Magnetic moments of TbFe4Sb12 (Im-3)

The starting structure is that of LaFe4Sb12 (Im-3), with La replaced by Tb.

Method
VASP relaxed the atoms and the lattice in PBE, with PBE PAW potentials (Fe_pv, Sb, Tb_3), a 520 eV cutoff, Gaussian smearing of 0.1 eV and 4×4×4 k-points along the computed cell's own vectors. The spins are collinear and spin–orbit coupling is left out, so no moment has an orbital part. An atom's moment is the part within a sphere round it, so the atoms' moments needn't add up to the cell's. In a test, a search of spin orders like the one below ended with antiparallel spins for three in four known antiferromagnets, and with parallel ones for seven in eight ferromagnets.

Computing times, on virtual CPUs of a shared Intel Xeon server
Method | k-points | Work | Runs | Total CPU time
PBE (VASP) | 4×4×4 | 1 cell of 17 atoms, relaxed | 4 | 74 min
A total includes any relaxation, mostly from another method's geometry, and further runs for band edges, spin states, other properties or references, whose cells and meshes can differ.

The 4f electrons of Tb are frozen in the core, as in Tb³⁺, so no computed moment includes theirs. By Hund's rules the free ion has 9 μB, from spin and orbit together, and a crystal's field can lower that. The PBE formation energy is against the pure elements, each relaxed by the same method, and has no fitted corrections. In a test on known compounds, such values lay typically 0.05 eV per atom from measured enthalpies, and over 0.18 in one case of ten. It doesn't show whether the crystal is stable against other compounds.

Structure
The crystal is cubic, Im-3 (No. 204), with a = 9.167 Å. These and the sites are of the conventional cell, and the computed one has 17 atoms.

Element | Site | Position | Spin moment in PBE, without the 4f electrons of Tb (μB)
Fe | 8c | 1/4, 1/4, 1/4 | 0.35
Sb | 24g | 0, 0.3329, 0.1619 | −0.01
Tb | 2a | 0, 0, 0 | −0.09

Results
Property | Method and value
Net spin moment of the 17-atom cell, without the 4f electrons of Tb | PBE gives 0.97 μB
Formation energy | PBE gives −0.168 eV/atom
Volume | PBE gives 22.66 Å³ per atom

In PBE the state given has parallel spins, and no gap or one of under 0.1 eV. Its spins started with sizes of 3 μB on Fe. The crystal was first relaxed from a start with parallel spins, and two other patterns of signs were then tried at that geometry. The first state is the one given. The nearest other had antiparallel spins that cancel, and lay 9 meV per atom of Fe above it. So small a difference leaves the true order open. The relaxation kept the symmetry of the atoms and their starting spins. Any distortions of under 0.02 Å were then averaged out.